Crystal record: GeInSbS4 (R3m)

This crystal was built from GeBiSbTe4 (R3m; itself made from GeSb2Te4 by substitution) by replacing Te by S, then replacing Bi by In.

Structure relaxed by rVV10 in our DFT code. Also run on that structure: the hybrid HSE06 (our DFT code). Relaxed separately: r2SCAN+rVV10 (our DFT code).

Computing times, on virtual CPUs of a shared Intel Xeon (Granite Rapids) server
Method | k-points | One run
rVV10 (our DFT code) | 10×10×10 | 3.6 min on 1 CPU
r2SCAN+rVV10 (our DFT code) | 10×10×10 | 2.7 min on 1 CPU
HSE06 (our DFT code) | 6×6×6 | 2.2 min on 6 CPUs
One run is the wall time to compute the 7-atom cell from scratch, at fixed geometry with those k-points, plus any analysis of its bands, orbitals and charges, which differs between methods.

The HSE06 k-mesh misses a band edge, which was reached by a step of 0.09 eV along the rVV10 bands. The formation energy's elemental references include the S8 molecule. The geometry comes from the rVV10 functional, which tends to make lattice constants too large, by up to about 3%. A review of the runs doubts the band gap from HSE06 (our DFT code), as the step to a band edge, which was taken from another method's bands, may not hold here.

Property | Method and value
Band gap (eV) | HSE06 gives 0.25, r2SCAN+rVV10 gives 0.27
Formation energy (eV/atom) | rVV10 gives −0.462, r2SCAN+rVV10 gives −0.461
Volume per atom (Å³) | rVV10 gives 23.52, r2SCAN+rVV10 gives 22.79

Local-orbital LDA in the program CP2K disagrees on the volume per atom, giving 20.97 Å³.

data_GeInSbS4
_symmetry_space_group_name_H-M 'R3m'
_symmetry_Int_Tables_number 160
_cell_length_a 3.894
_cell_length_b 3.894
_cell_length_c 37.607
_cell_angle_alpha 90
_cell_angle_beta 90
_cell_angle_gamma 120
loop_
_atom_site_label
_atom_site_fract_x
_atom_site_fract_y
_atom_site_fract_z
Ge1 0 0 0.567
Sb1 0 0 0.428
S1 0 0 0.8683
S2 0 0 0.1329
S3 0 0 0.7092
S4 0 0 0.2965
In1 0 0 0.9981

In has 6 S at 2.60 to 2.80 Å; Ge has 3 S at 2.55 Å; Sb has 6 S at 2.67 to 2.98 Å.